Relaxed structures: PbSbO2I

Films of PbSbO2I were cut with (010) or (110) faces. Each has the bulk's composition, and bare surfaces. Indices refer to the conventional cell of the ordered crystal (P21/m). The in-plane lattice was held at the bulk's, and all atoms relaxed.

PbSbO2I (P21/m), relaxed in r2SCAN (our DFT code):
{"group": "P2_1/m", "cell": {"a": 7.383, "b": 4.187, "c": 8.233, "beta": 103.58}, "sites": [["I", "2e", 0.2143, 0.75, 0.9087], ["O", "2e", 0.1594, 0.25, 0.511], ["O", "2e", 0.4405, 0.75, 0.5548], ["Pb", "2e", 0.064, 0.75, 0.3274], ["Sb", "2e", 0.4255, 0.25, 0.6363]]}

PbSbO2I (P21/m), relaxed in AM05 (SIESTA):
{"group": "P2_1/m", "cell": {"a": 7.663, "b": 4.213, "c": 7.753, "beta": 103.54}, "sites": [["I", "2e", 0.2244, 0.75, 0.9236], ["O", "2e", 0.153, 0.25, 0.4973], ["O", "2e", 0.4184, 0.75, 0.5398], ["Pb", "2e", 0.0724, 0.75, 0.323], ["Sb", "2e", 0.4135, 0.25, 0.6439]]}

The (010) surface of PbSbO2I (P21/m), 10.6 Å film, relaxed in PBEsol (our DFT code):
25
Lattice="7.8325 0.0803 0 -1.7963 7.2141 0 0 0 21.47" pbc="T T F"
O 2.677 4.254 6.621
Pb 3.346 6.703 6.584
O 3.555 1.209 6.722
Sb 4.292 3.043 6.714
I -0.881 5.566 6.67
I 6.763 1.56 8.449
Pb 2.208 0.478 8.574
Sb 1.877 4.191 8.589
O 2.349 6.147 8.602
O 3.789 3.31 8.662
O 3.655 1.213 10.735
Sb 4.423 3.058 10.735
O 2.685 4.199 10.735
I -0.659 5.533 10.735
Pb 3.513 6.78 10.735
O 3.789 3.31 12.808
Pb 2.208 0.478 12.896
Sb 1.877 4.191 12.881
O 2.349 6.147 12.868
I 6.763 1.56 13.02
O 3.555 1.209 14.748
Sb 4.292 3.043 14.756
O 2.677 4.254 14.849
I -0.881 5.566 14.8
Pb 3.346 6.703 14.886

The (010) surface of PbSbO2I (P21/m), 10.6 Å film, relaxed in AM05 (SIESTA):
25
Lattice="7.7541 0.0316 0 -1.8256 7.4402 0 0 0 21.47" pbc="T T F"
Pb 3.372 6.841 6.51
O 3.535 1.191 6.598
O 2.67 4.426 6.608
I -1.029 5.776 6.606
Sb 4.257 3.062 6.692
I 6.707 1.631 8.436
Pb 2.267 0.522 8.551
Sb 1.772 4.375 8.561
O 2.351 6.355 8.581
O 3.565 3.168 8.662
O 3.568 1.172 10.735
Sb 4.333 3.071 10.735
O 2.644 4.391 10.735
I -0.753 5.754 10.735
Pb 3.494 6.932 10.735
O 3.565 3.168 12.808
Pb 2.267 0.522 12.919
Sb 1.772 4.375 12.909
O 2.351 6.355 12.888
I 6.707 1.631 13.034
Sb 4.257 3.062 14.778
O 3.535 1.191 14.872
O 2.67 4.426 14.862
I -1.029 5.776 14.864
Pb 3.372 6.841 14.96

The (110) surface of PbSbO2I (P21/m), 11.0 Å film, relaxed in PBEsol (our DFT code):
30
Lattice="7.8325 0.0698 0 -1.7963 8.3286 0 0 0 23.8828" pbc="T T F"
I -0.761 6.647 6.514
O 3.374 3.419 7.23
Pb 3.413 7.379 7.286
Sb 1.624 4.051 7.828
O 3.659 0.532 8.009
O 2.248 5.842 8.556
Sb 4.115 2.29 8.805
Pb 0.415 7.348 9.217
O 2.256 3.037 9.489
I 4.924 8.245 9.79
I -0.808 4.444 10.298
O 3.484 1.334 10.792
Pb 3.53 5.357 10.845
Sb 1.699 2.089 11.447
O 1.873 6.819 11.602
O 2.31 3.805 12.281
Sb 4.281 0.207 12.436
Pb 0.654 5.267 13.038
O 2.496 0.961 13.091
I 4.992 6.18 13.584
I 7.092 2.449 14.092
O 1.928 7.587 14.394
Pb 3.769 3.276 14.665
Sb 0.069 8.334 15.078
O 1.936 4.782 15.326
O 2.321 1.764 15.874
Sb 2.559 6.573 16.055
Pb 0.771 3.245 16.597
O 0.809 7.205 16.653
I 4.945 3.977 17.368
